Relaxed structures: SrCuO2

The amount of P in SrCuO2 was varied, by putting it in place of one O atom (3-fold site) in cells of 32, 16 and 8 atoms. In each cell the atoms and the lattice relaxed.

P substituting for O (3-fold site) in SrCuO2 (Cmcm), 6.25% P, relaxed in PBE (VASP):
32
Lattice="0 0 7.9682 7.4068 0.2927 -3.9841 2.1745 8.2912 -3.9841" pbc="T T T"
Cu 5.696 7.44 -4.954
O 5.7 5.532 -4.862
O 3.982 3.034 -2.988
O 7.692 3.223 -2.988
Sr 3.751 5.406 -2.988
Sr 7.621 5.706 -2.988
O 1.928 7.31 -2.988
P 4.794 8.091 -2.988
O 5.7 5.532 -1.114
O 3.88 1.044 -0.977
Sr 1.973 2.747 -1.003
Sr 5.761 2.991 -1.035
O 1.953 5.274 -0.995
Cu 2.003 7.211 -1.006
Cu 5.696 7.44 -1.023
O 7.505 1.124 -0.948
Cu 0.272 0.937 0.996
Cu 7.518 1.27 0.996
Cu 3.994 1.422 0.996
O 7.728 3.191 0.996
O 4.301 3.316 0.996
Sr 3.952 5.672 0.996
Sr 7.59 5.732 0.996
O 2.009 7.363 0.996
O 5.874 7.518 0.996
O 7.505 1.124 2.94
O 3.88 1.044 2.969
Sr 1.973 2.747 2.995
Sr 5.761 2.991 3.027
O 1.953 5.274 2.987
Cu 2.003 7.211 2.998
Cu 3.951 1.139 4.98

P substituting for O (3-fold site) in SrCuO2 (Cmcm), 12.5% P, relaxed in PBE (VASP):
16
Lattice="-3.7062 0.2649 -3.9932 3.7062 -0.2649 -3.9932 -1.2696 -8.1794 0" pbc="T T T"
Cu -1.896 -7.261 -6.988
O -1.699 -5.263 -6.988
O 0.256 -1.01 -6.988
Sr 0.251 -5.551 -5.009
Sr -3.455 -5.286 -4.974
Cu 0.322 -1.059 -5.022
O -1.521 -7.36 -4.904
O 0.363 -3 -4.909
Cu -1.659 -6.993 -2.995
O -1.928 -5.039 -2.995
Sr 2.202 -3.13 -2.995
Sr -1.59 -2.652 -2.995
P 1.033 -0.41 -2.995
O -1.521 -7.36 -1.086
O 0.363 -3 -1.08
Cu 0.322 -1.059 -0.968

P substituting for O (3-fold site) in SrCuO2 (Cmcm), 25% P, relaxed in PBE (VASP):
8
Lattice="3.6111 0 0 0 0 3.7482 1.8056 -9.8969 0" pbc="T T T"
Cu 1.806 -8.386 0.937
O 1.806 -6.248 0.937
Sr 1.806 -3.82 0.937
P 3.611 -0.707 0.937
O 1.806 -8.214 2.811
Sr 3.611 -6.511 2.811
O 3.611 -3.83 2.811
Cu 3.611 -1.872 2.811
